Relaxed structures: TiCrAlC

The Ti and Cr atoms of TiCrAlC were arranged in different patterns on the sites that they share. All patterns used one cell of 16 atoms with 8 of these sites, and the atoms and the lattice relaxed.

TiCrAlC (P63mc), relaxed in PBEsol (Quantum ESPRESSO):
{"group": "P6_3mc", "cell": {"a": 2.915, "c": 13.094}, "sites": [["Al", "2b", "1/3", "2/3", 0.2413], ["C", "2a", 0, 0, 0.0079], ["Cr", "2b", "1/3", "2/3", 0.5846], ["Ti", "2b", "1/3", "2/3", 0.9162]]}

TiCrAlC (P-3m1), P3m1 order with 17% unlike pairs, relaxed in PBEsol (Quantum ESPRESSO):
{"group": "P-3m1", "cell": {"a": 2.926, "c": 26.149}, "sites": [["Al", "2d", "1/3", "2/3", 0.1324], ["Al", "2d", "1/3", "2/3", 0.6172], ["C", "1a", 0, 0, 0], ["C", "1b", 0, 0, 0.5], ["C", "2c", 0, 0, 0.2653], ["Cr", "2d", "1/3", "2/3", 0.3038], ["Cr", "2d", "1/3", "2/3", 0.4611], ["Ti", "2d", "1/3", "2/3", 0.7802], ["Ti", "2d", "1/3", "2/3", 0.9552]]}
